Relaxed structures: Li2AgF5

In Li2AgF5, a fraction x of the Ag atoms was replaced by Au. Every composition used one cell of 16 atoms with 2 of these sites, and the atoms and the lattice relaxed.

Li2AgF5 (Cmcm), unstable to distortion according to a learned potential, relaxed in PBE:
{"group": "Cmcm", "cell": {"a": 4.637, "b": 10.291, "c": 9.707}, "sites": [["Ag", "4c", 0, 0.2069, 0.25], ["F", "4c", 0, 0.2066, 0.75], ["F", "8f", 0, 0.073, 0.1049], ["F", "8f", 0, 0.3356, 0.1007], ["Li", "8f", 0, 0.118, 0.5901]]}
